Relaxed structures: PrPtPdIn

In PrPtPdIn, every In atom was replaced by Mg, Al or Ga. Each began in the structure of PrPtPdIn, and the atoms and the lattice relaxed within its symmetry.

PrPtPdAl (P63mc), held on the lattice of PrPtPdIn, spin-polarized, relaxed in PBEsol (VASP):
{"group": "P6_3mc", "cell": {"a": 4.582, "c": 8.982}, "sites": [["Al", "2a", 0, 0, 0.2413], ["Pd", "2b", "1/3", "2/3", 0.3252], ["Pr", "2b", "1/3", "2/3", 0.0008], ["Pt", "2b", "1/3", "2/3", 0.6755]]}
